Relaxed structures: In2O3

In In2O3, every In atom was replaced by Al, Sc or Ga. Each began in the structure of In2O3, and the atoms and the lattice relaxed within its symmetry.

In2O3 (R-3), relaxed in LDA (GPAW):
{"group": "R-3", "cell": {"a": 5.49, "c": 14.941}, "sites": [["In", "3a", 0, 0, 0], ["In", "3b", 0, 0, 0.5], ["In", "6c", 0, 0, 0.2025], ["O", "18f", 0.0185, 0.7109, 0.0935]]}

In2O3 (R-3), relaxed in r2SCAN-L (VASP):
{"group": "R-3", "cell": {"a": 5.58, "c": 15.182}, "sites": [["In", "3a", 0, 0, 0], ["In", "3b", 0, 0, 0.5], ["In", "6c", 0, 0, 0.2026], ["O", "18f", 0.0187, 0.7111, 0.0935]]}

Al2O3 (R-3), relaxed in r2SCAN-L (VASP):
{"group": "R-3", "cell": {"a": 4.804, "c": 13.398}, "sites": [["Al", "3a", 0, 0, 0], ["Al", "3b", 0, 0, 0.5], ["Al", "6c", 0, 0, 0.1936], ["O", "18f", 0.0122, 0.6998, 0.0917]]}

Al2O3 (R-3), relaxed in HSE06 (our DFT code):
{"group": "R-3", "cell": {"a": 4.794, "c": 13.417}, "sites": [["Al", "3a", 0, 0, 0], ["Al", "3b", 0, 0, 0.5], ["Al", "6c", 0, 0, 0.1927], ["O", "18f", 0.0118, 0.3121, 0.092]]}

Sc2O3 (R-3), relaxed in r2SCAN-L (VASP):
{"group": "R-3", "cell": {"a": 5.391, "c": 14.706}, "sites": [["O", "18f", 0.0172, 0.3072, 0.094], ["Sc", "3a", 0, 0, 0], ["Sc", "3b", 0, 0, 0.5], ["Sc", "6c", 0, 0, 0.2003]]}

Sc2O3 (R-3), relaxed in HSE06 (our DFT code):
{"group": "R-3", "cell": {"a": 5.375, "c": 14.72}, "sites": [["O", "18f", 0.0166, 0.3064, 0.0945], ["Sc", "3a", 0, 0, 0], ["Sc", "3b", 0, 0, 0.5], ["Sc", "6c", 0, 0, 0.1994]]}

Ga2O3 (R-3), relaxed in r2SCAN+D3(BJ)-ATM (our DFT code):
{"group": "R-3", "cell": {"a": 5.017, "c": 13.81}, "sites": [["Ga", "3a", 0, 0, 0], ["Ga", "3b", 0, 0, 0.5], ["Ga", "6c", 0, 0, 0.2009], ["O", "18f", 0.0147, 0.3136, 0.0911]]}

Ga2O3 (R-3), relaxed in r2SCAN-L (VASP):
{"group": "R-3", "cell": {"a": 5.052, "c": 13.903}, "sites": [["Ga", "3a", 0, 0, 0], ["Ga", "3b", 0, 0, 0.5], ["Ga", "6c", 0, 0, 0.201], ["O", "18f", 0.015, 0.3132, 0.0912]]}

Ga2O3 (R-3), relaxed in HSE06 (our DFT code):
{"group": "R-3", "cell": {"a": 5.02, "c": 13.887}, "sites": [["Ga", "3a", 0, 0, 0], ["Ga", "3b", 0, 0, 0.5], ["Ga", "6c", 0, 0, 0.1997], ["O", "18f", 0.0139, 0.3125, 0.0917]]}

Sc2O3 (R-3), held on the lattice of In2O3, relaxed in r2SCAN (our DFT code):
{"group": "R-3", "cell": {"a": 5.551, "c": 15.132}, "sites": [["O", "18f", 0.0142, 0.3026, 0.0964], ["Sc", "3a", 0, 0, 0], ["Sc", "3b", 0, 0, 0.5], ["Sc", "6c", 0, 0, 0.1967]]}

Sc2O3 (R-3), held on the lattice of In2O3, relaxed in PBEsol (our DFT code):
{"group": "R-3", "cell": {"a": 5.549, "c": 15.171}, "sites": [["O", "18f", 0.0142, 0.7126, 0.0968], ["Sc", "3a", 0, 0, 0], ["Sc", "3b", 0, 0, 0.5], ["Sc", "6c", 0, 0, 0.1957]]}

Sc2O3 (R-3), held on the lattice of In2O3, relaxed in r2SCAN-L (VASP):
{"group": "R-3", "cell": {"a": 5.58, "c": 15.183}, "sites": [["O", "18f", 0.0141, 0.7118, 0.0964], ["Sc", "3a", 0, 0, 0], ["Sc", "3b", 0, 0, 0.5], ["Sc", "6c", 0, 0, 0.1964]]}

Sc2O3 (R-3), held on the lattice of In2O3, relaxed in HSE06 (our DFT code):
{"group": "R-3", "cell": {"a": 5.536, "c": 15.161}, "sites": [["O", "18f", 0.0141, 0.712, 0.0966], ["Sc", "3a", 0, 0, 0], ["Sc", "3b", 0, 0, 0.5], ["Sc", "6c", 0, 0, 0.1958]]}
